Computed properties of InFeSeTe (P3m1)

This crystal was built from InGaSeTe (P3m1; itself made from GaTe by substitution) by replacing Ga by Fe.

Method
We optimised the atoms and lattice with plane-wave rev-vdW-DF2 in VASP, keeping the symmetry. We then ran r2SCAN (GPAW) on the result.

Computing times, on virtual CPUs of a shared server
Method | k-points | One run
rev-vdW-DF2 (VASP) | 11×11×2 | not given
r2SCAN (GPAW) | 11×11×2 | 4.7 min on 8 CPUs
One run is the wall time to compute the 8-atom cell from scratch, at fixed geometry with those k-points, plus any analysis of its bands, orbitals and charges, which differs between methods.

An atom moved by 1.3 Å as the cell relaxed, so its bonds may not be those that it was built with. The cell's proportions changed by 27% as it relaxed. The density of states is a broadened average over interpolated bands, and can be 20% or more from the value at the Fermi level itself. The spins were started parallel, and another order may lie lower.

Structure
The crystal is trigonal (P3m1). Its primitive cell in extended XYZ format, in Å:
8
Lattice="4.1724 0 0 -2.0862 3.6134 0 0 0 13.5069" pbc="T T T"
Fe 0 2.409 0.978
Fe 2.086 1.204 12.449
Se 0 2.409 12.134
Se 2.086 1.204 5.159
In 2.086 1.204 9.743
In 0 2.409 3.856
Te 2.086 1.204 1.496
Te 0 2.409 8.213

Properties
Property | rev-vdW-DF2 | r2SCAN
Formation energy (eV/atom) | −0.112 | n/a
Spin moment per atom (μB) | 0.53 | 0.70
Volume per atom (Å³) | 25.45 | n/a
Density of states at E_F (states/eV per atom) | 0.76 | 0.43

It has no band gap in rev-vdW-DF2, and the states at the Fermi level are mainly Fe d.